Relaxed structures: Al2NP

In Al2NP, one N atom in 9 was replaced by C, O or S. All runs used one cell of 36 atoms, in which the atoms and the lattice relaxed.

C substituting for N in Al2NP (P3m1), 1 in 9, relaxed in PBE (VASP):
{"group": "R3m", "cell": {"a": 10.374, "c": 17.645}, "sites": [["Al", "3a", 0, 0, 0.3164], ["Al", "3a", 0, 0, 0.6511], ["Al", "3a", 0, 0, 0.9834], ["Al", "9b", 0.11, 0.555, 0.1809], ["Al", "9b", 0.1102, 0.2204, 0.1795], ["Al", "9b", 0.1104, 0.5552, 0.5143], ["Al", "18c", 0.0009, 0.3354, 0.9828], ["C", "3a", 0, 0, 0.2061], ["N", "3a", 0, 0, 0.543], ["N", "3a", 0, 0, 0.8751], ["N", "18c", 0.0009, 0.3361, 0.2084], ["P", "9b", 0.1092, 0.5546, 0.7096], ["P", "9b", 0.1098, 0.5549, 0.3783], ["P", "9b", 0.1108, 0.2216, 0.3798]]}

O substituting for N in Al2NP (P3m1), 1 in 9, spin-polarized, relaxed in PBE (VASP):
36
Lattice="0 6.2061 5.7393 -5.2369 3.1008 -5.7369 -5.2369 -3.1008 5.7369" pbc="T T T"
O -5.247 3.755 -2.102
Al -5.247 3.181 -0.349
P -5.247 1.107 0.627
P -8.714 1.073 0.725
P -1.78 1.073 0.725
P -6.986 4.148 0.736
P -3.508 4.148 0.736
P -5.247 7.272 0.804
Al -5.247 1.036 3.061
Al -8.7 1.205 3.103
Al -1.794 1.205 3.103
Al -7.011 4.055 3.118
Al -3.483 4.055 3.118
Al -5.247 6.711 3.105
N -7.009 0.043 3.556
N -3.485 0.043 3.556
N -8.71 3.14 3.61
N -5.247 3.061 3.588
N -1.784 3.14 3.61
N -7.019 6.013 3.6
N -3.475 6.013 3.6
Al -6.997 0.021 5.454
Al -3.498 0.021 5.454
Al -8.736 3.115 5.522
Al -5.247 3.058 5.5
Al -1.758 3.115 5.522
Al -6.991 6.15 5.504
Al -3.503 6.15 5.504
P -5.247 1.021 6.51
P -6.974 4.131 6.531
P -3.52 4.131 6.531
Al -5.247 1.058 8.882
Al -6.989 4.093 8.883
Al -3.505 4.093 8.883
N -5.247 3.085 9.372
Al -5.247 3.119 11.276

S substituting for N in Al2NP (P3m1), 1 in 9, relaxed in PBE (VASP):
{"group": "R3m", "cell": {"a": 10.675, "c": 17.425}, "sites": [["Al", "3a", 0, 0, 0.335], ["Al", "3a", 0, 0, 0.6534], ["Al", "3a", 0, 0, 0.9862], ["Al", "9b", 0.067, 0.5335, 0.8403], ["Al", "9b", 0.1093, 0.2187, 0.8484], ["Al", "9b", 0.1097, 0.2194, 0.5157], ["Al", "18c", 0.0041, 0.3363, 0.3174], ["N", "3a", 0, 0, 0.543], ["N", "3a", 0, 0, 0.8764], ["N", "18c", 0.002, 0.3247, 0.5415], ["P", "9b", 0.1049, 0.5524, 0.0457], ["P", "9b", 0.1068, 0.5534, 0.7051], ["P", "9b", 0.1108, 0.5554, 0.378], ["S", "3a", 0, 0, 0.2027]]}
